Relaxed structures: HfS2Br2

In HfS2Br2, a fraction x of the Br atoms was replaced by Cl. Every composition used one cell of 10 atoms with 4 of these sites, and the atoms and the lattice relaxed.

HfS2Br2 (P-1), relaxed in rVV10:
{"group": "P-1", "cell": {"a": 6.747, "b": 6.934, "c": 7.18, "alpha": 66.78, "beta": 67.82, "gamma": 60.96}, "sites": [["Br", "2i", 0.185, 0.9839, 0.752], ["Br", "2i", 0.4058, 0.8411, 0.2483], ["Hf", "2i", 0.1373, 0.2209, 0.0021], ["S", "2i", 0.0628, 0.586, 0.6861], ["S", "2i", 0.2403, 0.4653, 0.1201]]}

HfS2Br2 (P-1), relaxed in r2SCAN+D3(BJ):
{"group": "P-1", "cell": {"a": 6.7, "b": 6.862, "c": 7.216, "alpha": 67.42, "beta": 68.12, "gamma": 60.87}, "sites": [["Br", "2i", 0.1794, 0.9834, 0.7573], ["Br", "2i", 0.4076, 0.8468, 0.2424], ["Hf", "2i", 0.1383, 0.2202, 0.0015], ["S", "2i", 0.0617, 0.5826, 0.6938], ["S", "2i", 0.238, 0.467, 0.1181]]}

Hf2S4Br3Cl (P1), relaxed in rVV10:
10
Lattice="6.6595 -0.0387 -0.0517 3.2914 6.0177 0.0191 2.615 1.6893 6.3714" pbc="T T T"
S 3.496 2.988 0.736
Br 6.137 0.496 1.558
Br 6.143 5.452 1.587
S 8.48 2.966 1.951
S 4.134 4.681 4.353
Br 6.402 2.175 4.723
Cl 6.36 7.252 4.929
S 9.1 4.676 5.546
Hf 10.944 6.345 6.318
Hf 4.25 3 6.364

HfS2BrCl (P1), relaxed in rVV10:
10
Lattice="6.5618 -0.0013 0.0121 3.2765 6.0117 0.0265 2.6466 1.6711 6.3817" pbc="T T T"
Hf 1.632 1.301 0.021
S 3.469 2.999 0.778
Cl 6.099 5.527 1.477
Br 6.046 0.497 1.65
S 8.344 3.001 2.04
S 4.164 4.649 4.386
Br 6.406 2.184 4.752
Cl 6.386 7.211 4.963
S 9.024 4.678 5.629
Hf 10.854 6.361 6.404

HfS2BrCl (P1), relaxed in r2SCAN+D3(BJ):
10
Lattice="6.5166 -0.0021 0.0109 3.2532 5.9436 0.0037 2.6268 1.6283 6.4394" pbc="T T T"
Hf 1.623 1.283 0.012
S 3.428 2.97 0.764
Cl 6.07 5.48 1.436
Br 6.03 0.481 1.63
S 8.28 2.97 1.998
S 4.132 4.572 4.46
Br 6.348 2.116 4.828
Cl 6.324 7.112 5.016
S 8.973 4.596 5.681
Hf 10.774 6.27 6.445

Hf2S4BrCl3 (P1), relaxed in rVV10:
10
Lattice="6.4777 0.0375 0.114 3.2699 6.0023 -0.0265 2.7206 1.5682 6.2946" pbc="T T T"
Hf 1.63 1.308 0.036
Hf 8.108 4.742 0.081
S 3.434 3.021 0.811
Cl 6.041 5.585 1.52
Cl 6.016 0.495 1.579
S 8.194 3.091 2.134
S 4.231 4.539 4.285
Br 6.515 7.044 4.647
Cl 6.441 2.058 4.893
S 9.009 4.588 5.629

Hf2S4BrCl3 (P1), relaxed in r2SCAN+D3(BJ):
10
Lattice="6.4312 0.035 0.1158 3.2449 5.9338 -0.0476 2.7017 1.5273 6.3451" pbc="T T T"
Hf 1.62 1.289 0.029
Hf 8.048 4.689 0.067
S 3.394 2.99 0.796
Cl 6.006 5.536 1.485
Cl 5.986 0.484 1.561
S 8.132 3.057 2.097
S 4.206 4.459 4.353
Br 6.449 6.948 4.698
Cl 6.386 1.996 4.962
S 8.96 4.507 5.673

HfS2Cl2 (P-1), relaxed in rVV10:
{"group": "P-1", "cell": {"a": 6.399, "b": 6.755, "c": 6.913, "alpha": 90.5, "beta": 112.64, "gamma": 118.16}, "sites": [["Cl", "2i", 0.1618, 0.9837, 0.2404], ["Cl", "2i", 0.2649, 0.8638, 0.7592], ["Hf", "2i", 0.3555, 0.2142, 0.9991], ["S", "2i", 0.2828, 0.532, 0.1244], ["S", "2i", 0.3455, 0.4206, 0.6764]]}

HfS2Cl2 (P-1), relaxed in r2SCAN+D3(BJ):
{"group": "P-1", "cell": {"a": 6.353, "b": 6.689, "c": 6.939, "alpha": 90.06, "beta": 112.33, "gamma": 118.3}, "sites": [["Cl", "2i", 0.1568, 0.9825, 0.2358], ["Cl", "2i", 0.2705, 0.8681, 0.7645], ["Hf", "2i", 0.3558, 0.2138, 0.9993], ["S", "2i", 0.2834, 0.5301, 0.1229], ["S", "2i", 0.3501, 0.4245, 0.6835]]}
